Relaxed structures: CrIr5

In CrIr5, one Cr atom in 6 was replaced by Mn, Mo or W. All runs used one cell of 36 atoms, in which the atoms and the lattice relaxed.

CrIr5 (Cmmm), spin-polarized, relaxed in PBEsol:
{"group": "Cmmm", "cell": {"a": 3.791, "b": 11.355, "c": 3.8}, "sites": [["Cr", "2a", 0, 0, 0], ["Ir", "2c", 0, 0.5, 0.5], ["Ir", "4i", 0, 0.3384, 0], ["Ir", "4j", 0, 0.164, 0.5]]}

Mn substituting for Cr in CrIr5 (Cmmm), 1 in 6, spin-polarized, relaxed in PBEsol:
{"group": "Cmmm", "cell": {"a": 11.353, "b": 11.378, "c": 7.599}, "sites": [["Cr", "2d", 0, 0, 0.5], ["Cr", "4i", 0, 0.3334, 0], ["Cr", "4j", 0, 0.3313, 0.5], ["Ir", "4g", 0.1623, 0.5, 0], ["Ir", "4h", 0.1622, 0.5, 0.5], ["Ir", "4l", 0, 0.5, 0.2494], ["Ir", "8n", 0, 0.1682, 0.2516], ["Ir", "8o", 0.1643, 0, 0.2504], ["Ir", "8p", 0.1625, 0.1677, 0], ["Ir", "8q", 0.1617, 0.1665, 0.5], ["Ir", "16r", 0.1638, 0.3336, 0.2503], ["Mn", "2a", 0, 0, 0]]}

Mn substituting for Cr in CrIr5 (Cmmm), 1 in 6, spin-polarized, relaxed in HSE06 (doubtful):
{"group": "Cmmm", "cell": {"a": 11.446, "b": 11.469, "c": 7.626}, "sites": [["Cr", "2d", 0, 0, 0.5], ["Cr", "4g", 0.1669, 0.5, 0], ["Cr", "4h", 0.1678, 0.5, 0.5], ["Ir", "4i", 0, 0.3339, 0], ["Ir", "4j", 0, 0.3335, 0.5], ["Ir", "4l", 0, 0.5, 0.2508], ["Ir", "8n", 0, 0.168, 0.2515], ["Ir", "8o", 0.1684, 0, 0.2519], ["Ir", "8p", 0.1684, 0.1663, 0], ["Ir", "8q", 0.1658, 0.165, 0.5], ["Ir", "16r", 0.1665, 0.3335, 0.2499], ["Mn", "2a", 0, 0, 0]]}

Mo substituting for Cr in CrIr5 (Cmmm), 1 in 6, spin-polarized, relaxed in PBEsol:
{"group": "Cmmm", "cell": {"a": 11.382, "b": 11.399, "c": 7.619}, "sites": [["Cr", "2d", 0, 0, 0.5], ["Cr", "4i", 0, 0.3335, 0], ["Cr", "4j", 0, 0.3349, 0.5], ["Ir", "4g", 0.161, 0.5, 0], ["Ir", "4h", 0.1605, 0.5, 0.5], ["Ir", "4l", 0, 0.5, 0.2502], ["Ir", "8n", 0, 0.1678, 0.2518], ["Ir", "8o", 0.1651, 0, 0.2526], ["Ir", "8p", 0.1622, 0.1677, 0], ["Ir", "8q", 0.1619, 0.1671, 0.5], ["Ir", "16r", 0.164, 0.3336, 0.2499], ["Mo", "2a", 0, 0, 0]]}

Mo substituting for Cr in CrIr5 (Cmmm), 1 in 6, spin-polarized, relaxed in HSE06 (doubtful):
{"group": "Cmmm", "cell": {"a": 11.455, "b": 11.467, "c": 7.631}, "sites": [["Cr", "2d", 0, 0, 0.5], ["Cr", "4g", 0.1663, 0.5, 0], ["Cr", "4h", 0.164, 0.5, 0.5], ["Ir", "4i", 0, 0.3351, 0], ["Ir", "4j", 0, 0.3365, 0.5], ["Ir", "4l", 0, 0.5, 0.2503], ["Ir", "8n", 0, 0.1662, 0.2505], ["Ir", "8o", 0.1661, 0, 0.251], ["Ir", "8p", 0.1651, 0.1646, 0], ["Ir", "8q", 0.1675, 0.1656, 0.5], ["Ir", "16r", 0.1668, 0.3332, 0.2491], ["Mo", "2a", 0, 0, 0]]}

W substituting for Cr in CrIr5 (Cmmm), 1 in 6, spin-polarized, relaxed in PBEsol:
{"group": "Cmmm", "cell": {"a": 11.385, "b": 11.403, "c": 7.622}, "sites": [["Cr", "2d", 0, 0, 0.5], ["Cr", "4i", 0, 0.3337, 0], ["Cr", "4j", 0, 0.335, 0.5], ["Ir", "4g", 0.1608, 0.5, 0], ["Ir", "4h", 0.1603, 0.5, 0.5], ["Ir", "4l", 0, 0.5, 0.2502], ["Ir", "8n", 0, 0.168, 0.2522], ["Ir", "8o", 0.1652, 0, 0.2529], ["Ir", "8p", 0.1621, 0.1676, 0], ["Ir", "8q", 0.1621, 0.1672, 0.5], ["Ir", "16r", 0.1641, 0.3336, 0.2499], ["W", "2a", 0, 0, 0]]}

W substituting for Cr in CrIr5 (Cmmm), 1 in 6, spin-polarized, relaxed in HSE06 (doubtful):
{"group": "Cmmm", "cell": {"a": 11.459, "b": 11.471, "c": 7.634}, "sites": [["Cr", "2d", 0, 0, 0.5], ["Cr", "4g", 0.1661, 0.5, 0], ["Cr", "4h", 0.1638, 0.5, 0.5], ["Ir", "4i", 0, 0.335, 0], ["Ir", "4j", 0, 0.3367, 0.5], ["Ir", "4l", 0, 0.5, 0.2504], ["Ir", "8n", 0, 0.1663, 0.2508], ["Ir", "8o", 0.1661, 0, 0.2515], ["Ir", "8p", 0.1648, 0.1646, 0], ["Ir", "8q", 0.1677, 0.1656, 0.5], ["Ir", "16r", 0.1669, 0.3332, 0.2491], ["W", "2a", 0, 0, 0]]}
